Computed properties of Li3BiO4 (I4/mmm)

This crystal was modelled from Li3UO4 (I4/mmm) by replacing U by Bi.

PBEsol: plane-wave DFT (VASP), gave the structure
G0W0@r2SCAN: many-body GW (VASP), at the PBEsol geometry
r2SCAN+SOC: meta-GGA DFT (VASP), at the PBEsol geometry
SevenNet-0: machine-learned potential, relaxed for itself

Computing times, on virtual CPUs of a shared Intel Xeon server
Method | k-points | One run
PBEsol (VASP) | 11×11×11 | 3.9 min on 1 CPU
r2SCAN+SOC (VASP) | 11×11×11 | 4.5 min on 12 CPUs
r2SCAN (VASP) | 11×11×11 | 2 min on 4 CPUs
TM (VASP) | 11×11×11 | 9.9 min on 1 CPU
HSE06 (VASP) | 6×6×6 | 23 min on 16 CPUs
G0W0@r2SCAN (VASP) | 6×6×6 | 61 min on 16 CPUs
evGW@r2SCAN (VASP) | 4×4×4 | 29 min on 16 CPUs
SevenNet-0 | n/a | under 1 s on 1 CPU
One run is the wall time to compute the 8-atom cell from scratch, at fixed geometry with those k-points, plus any analysis of its bands, orbitals and charges, which differs between methods.

The G0W0@r2SCAN gap is rough, as its basis and k-mesh aren't fully converged.

data_Li3BiO4
_symmetry_space_group_name_H-M 'I4/mmm'
_symmetry_Int_Tables_number 139
_cell_length_a 4.328
_cell_length_b 4.328
_cell_length_c 8.498
_cell_angle_alpha 90
_cell_angle_beta 90
_cell_angle_gamma 90
loop_
_atom_site_label
_atom_site_fract_x
_atom_site_fract_y
_atom_site_fract_z
Li1 0 0 0
Li2 0 0.5 0.25
O1 0 0.5 0
O2 0 0 0.2631
Bi1 0 0 0.5

Li has 6 O at 2.12 to 2.24 Å; Bi has 6 O at 2.01 to 2.16 Å.

Property | Method and value
Band gap (eV) | PBEsol gives 0.95, G0W0@r2SCAN gives 2.58, r2SCAN+SOC gives 1.42
Formation energy (eV/atom) | PBEsol gives −1.604, SevenNet-0 gives −1.549
Volume per atom (Å³) | PBEsol gives 9.95, SevenNet-0 gives 10.49
Bulk modulus (GPa) | SevenNet-0 gives 79
Harmonic-mean electron mass (m_e) | PBEsol gives 0.593
Harmonic-mean hole mass (m_e) | PBEsol gives 1.32

In PBEsol the gap is indirect; the valence edge is mainly O p; the conduction edge is mainly O p. evGW@r2SCAN tends to overestimate gaps. The self-consistent evGW@r2SCAN in the program VASP gives a band gap of 3.17 eV.

At 0 K, SevenNet-0 finds it unstable, with imaginary vibration at the zone centre (down to 129i cm⁻¹).